Crystal record: HfTi2Mo2N5 (R-3m)

The starting structure is that of TiN (Fm-3m), with 2/5 of the Ti replaced by Mo and 1/5 of the Ti replaced by Hf in one ordered arrangement.

How was it computed?
Our DFT code relaxed the cell in r2SCAN, with our DFT code's soft PAW datasets, plane waves to 500 eV, Gaussian smearing of 0.1 eV. A copy was also relaxed with the hybrid HSE06 (our DFT code), PBEsol (our DFT code) and the machine-learned potential PET-OMat-S.

Computing times, on virtual CPUs of a shared AMD EPYC server
Method | k-points | One run
r2SCAN (our DFT code) | 11×11×11 | 1.8 min on 1 CPU
r2SCAN (VASP) | 11×11×11 | not given
PBEsol (our DFT code) | 11×11×11 | 58 s on 1 CPU
r2SCAN (our DFT code, second run) | 11×11×11 | 52 s on 1 CPU
HSE06 (our DFT code) | 10×10×10 | 39 s on 16 CPUs
PET-OMat-S | n/a | under 1 s on 1 CPU
One run is the wall time to compute the 10-atom cell from scratch, at fixed geometry with those k-points, plus any analysis of its bands, orbitals and charges, which differs between methods.

A machine-learned potential finds that this structure, once disturbed, distorts and gains at least 27 meV per atom. HSE06 tends to make a metal's bands too wide and its moments too large, so a GGA is often nearer to measurement. The density of states is a broadened average over interpolated bands, and can be 20% or more from the value at the Fermi level itself.

Where are the atoms?
The crystal is trigonal (R-3m). Its primitive cell in POSCAR format:
HfTi2Mo2N5
1.0
-3.0534 0 0
1.5267 -2.6443 0
1.5267 0.8814 12.5864
N Ti Mo Hf
5 2 2 1
Direct
0 0 0
0.2068 0.6034 0.8101
0.4002 0.2001 0.6004
0.5998 0.7999 0.3996
0.7932 0.3966 0.1899
0.3963 0.6982 0.0945
0.6037 0.3018 0.9055
0.8039 0.9019 0.7058
0.1961 0.0981 0.2942
0 0.5 0.5

What does the calculation predict?
Formation energy (eV/atom): r2SCAN gives −1.224, HSE06 gives −1.098, PBEsol gives −1.247, PET-OMat-S gives −1.132
Volume per atom (Å³): r2SCAN gives 10.16, HSE06 gives 9.99, PBEsol gives 9.95, PET-OMat-S gives 10.25
Density of states at E_F (states/eV per atom): r2SCAN gives 0.51, HSE06 gives 0.39, PBEsol gives 0.53

It has no band gap in r2SCAN, and the states at the Fermi level are mainly Mo d and Ti d. It has none in HSE06 either.

What is known of its stability?
At 0 K, PET-OMat-S finds it unstable against strain.